Relaxed structures: ZrNiSi2

In ZrNiSi2, every Ni atom was replaced by Co, Ru or Pd. Each began in the structure of ZrNiSi2, and the atoms and the lattice relaxed within its symmetry.

ZrPdSi2 (Pmn21), held on the lattice of ZrNiSi2, relaxed in PBEsol (VASP):
{"group": "Pmn2_1", "cell": {"a": 3.849, "b": 5.644, "c": 5.177}, "sites": [["Pd", "2a", 0, 0.3981, 0.6343], ["Si", "2a", 0, 0.3422, 0.1376], ["Si", "2a", 0, 0.7696, 0.3616], ["Zr", "2a", 0, 0.9096, 0.8665]]}
